Relaxed structures: SrCu3

One point defect at a time was put into SrCu3: Cu vacancy (site 4 of 4); N interstitial. The perfect cell has 36 atoms. Its lattice was held, and the atoms relaxed.

A neutral Cu vacancy (site 4 of 4) in SrCu3 (C2/m), 36-atom cell, relaxed in r2SCAN:
35
Lattice="0 3.0915 -8.4478 8.0057 4.6238 -0.0048 8.0057 -4.6238 0.0048" pbc="T T T"
Cu 5.32 0.028 -8.39
Cu 10.691 0.028 -8.39
Sr 8.006 7.703 -8.437
Cu 8.006 4.726 -8.317
Cu 6.736 0.676 -6.457
Cu 9.275 0.676 -6.457
Cu 3.956 0.813 -6.465
Cu 12.056 0.813 -6.465
Cu 2.756 3.093 -6.46
Cu 13.255 3.093 -6.46
Cu 6.583 5.584 -6.468
Cu 9.429 5.584 -6.468
Sr 5.529 3.055 -4.969
Sr 10.482 3.055 -4.969
Sr 8.006 -1.546 -4.8
Cu 2.694 1.547 -4.25
Cu 13.317 1.547 -4.25
Cu 8.006 1.415 -4.031
Sr 5.263 -0.034 -3.624
Sr 10.749 -0.034 -3.624
Sr 8.006 4.675 -3.543
Cu 6.608 -2.323 -1.973
Cu 9.403 -2.323 -1.973
Cu 2.665 0.059 -1.996
Cu 13.346 0.059 -1.996
Cu 3.983 2.285 -2.016
Cu 6.708 2.268 -1.985
Cu 9.303 2.268 -1.985
Cu 12.028 2.285 -2.016
Cu 8.006 0.009 -1.882
Cu 2.695 -1.519 -0.084
Cu 13.316 -1.519 -0.084
Cu 8.006 -1.649 -0.029
Sr 5.371 0.015 -0.032
Sr 10.641 0.015 -0.032

A neutral Cu vacancy (site 4 of 4) in SrCu3 (C2/m), 36-atom cell, relaxed in PBEsol:
35
Lattice="0 3.0542 -8.3858 7.9096 4.5681 -0.0048 7.9096 -4.5681 0.0048" pbc="T T T"
Sr 0 3.048 -8.37
Cu 5.258 0.022 -8.337
Cu 10.562 0.022 -8.337
Cu 7.91 4.652 -8.28
Cu 6.645 0.676 -6.39
Cu 9.174 0.676 -6.39
Cu 3.917 0.796 -6.404
Cu 11.902 0.796 -6.404
Cu 2.717 3.055 -6.397
Cu 13.102 3.055 -6.397
Cu 6.539 5.503 -6.411
Cu 9.281 5.503 -6.411
Sr 5.445 3.028 -4.934
Sr 10.374 3.028 -4.934
Sr 7.91 -1.528 -4.77
Cu 2.66 1.53 -4.211
Cu 13.159 1.53 -4.211
Cu 7.91 1.403 -4.052
Sr 5.212 -0.027 -3.587
Sr 10.608 -0.027 -3.587
Sr 7.91 4.611 -3.52
Cu 6.547 -2.29 -1.966
Cu 9.272 -2.29 -1.966
Cu 2.631 0.042 -1.993
Cu 13.188 0.042 -1.993
Cu 6.618 2.249 -1.987
Cu 9.201 2.249 -1.987
Cu 3.942 2.264 -2.01
Cu 11.877 2.264 -2.01
Cu 7.91 0.006 -1.89
Cu 2.658 -1.506 -0.066
Cu 13.161 -1.506 -0.066
Cu 7.91 -1.605 -0.005
Sr 5.299 0.012 -0.03
Sr 10.52 0.012 -0.03

A neutral N interstitial in SrCu3 (C2/m), 36-atom cell, relaxed in r2SCAN:
37
Lattice="0 3.0915 -8.4478 8.0057 4.6238 -0.0048 8.0057 -4.6238 0.0048" pbc="T T T"
Sr 7.908 -1.505 -8.361
Cu 2.59 1.59 -8.393
Cu 7.941 1.59 -8.393
Sr 10.628 3.119 -8.366
Cu 10.544 0.012 -8.294
Cu 5.265 0.131 -8.287
Sr 5.265 3.159 -8.347
Cu 7.992 4.636 -8.299
Cu 13.271 3.068 -6.451
Cu 6.529 5.485 -6.451
Cu 9.24 0.825 -6.375
Cu 3.886 0.852 -6.368
Cu 6.644 0.852 -6.368
Cu 12.007 0.861 -6.446
Cu 2.587 3.079 -6.372
Cu 7.943 3.079 -6.372
Cu 9.296 5.449 -6.379
Sr 7.921 -1.504 -4.788
Sr 10.615 3.12 -4.793
Sr 5.265 3.139 -4.74
Cu 2.54 1.553 -4.212
Cu 7.99 1.553 -4.212
Cu 13.271 1.647 -4.237
Sr 10.653 0.017 -3.525
Sr 5.265 0.098 -3.522
Sr 7.883 4.641 -3.53
N 5.265 3.139 -2.199
Cu 13.271 0.414 -1.976
Cu 3.623 2.18 -1.98
Cu 6.907 2.18 -1.98
Cu 9.199 -2.321 -1.907
Cu 6.593 -2.179 -1.9
Cu 2.521 0.009 -1.909
Cu 8.009 0.009 -1.909
Cu 9.337 2.302 -1.912
Cu 11.943 2.445 -1.905
Cu 13.271 -1.506 -0.159

A neutral N interstitial in SrCu3 (C2/m), 36-atom cell, relaxed in PBEsol:
37
Lattice="0 3.0542 -8.3858 7.9096 4.5681 -0.0048 7.9096 -4.5681 0.0048" pbc="T T T"
Sr 7.816 -1.486 -8.298
Cu 2.561 1.571 -8.322
Cu 7.843 1.571 -8.322
Sr 5.202 3.121 -8.293
Sr 10.498 3.082 -8.303
Cu 7.904 4.577 -8.25
Cu 10.409 0.008 -8.245
Cu 5.202 0.136 -8.24
Cu 11.85 0.84 -6.391
Cu 13.111 3.044 -6.399
Cu 6.463 5.408 -6.396
Cu 3.851 0.835 -6.31
Cu 6.553 0.835 -6.31
Cu 9.138 0.812 -6.315
Cu 2.559 3.054 -6.312
Cu 7.845 3.054 -6.312
Cu 9.176 5.38 -6.32
Sr 7.824 -1.485 -4.76
Sr 10.489 3.083 -4.764
Sr 5.202 3.1 -4.709
Cu 2.505 1.533 -4.171
Cu 7.899 1.533 -4.171
Cu 13.111 1.631 -4.202
Sr 10.528 0.016 -3.495
Sr 5.202 0.103 -3.493
Sr 7.785 4.584 -3.5
N 5.202 3.097 -2.186
Cu 13.111 0.403 -1.962
Cu 3.58 2.156 -1.964
Cu 6.824 2.156 -1.964
Cu 9.077 -2.298 -1.908
Cu 6.512 -2.141 -1.904
Cu 2.479 0.003 -1.911
Cu 7.924 0.003 -1.911
Cu 9.237 2.27 -1.913
Cu 11.801 2.427 -1.908
Cu 13.111 -1.485 -0.15
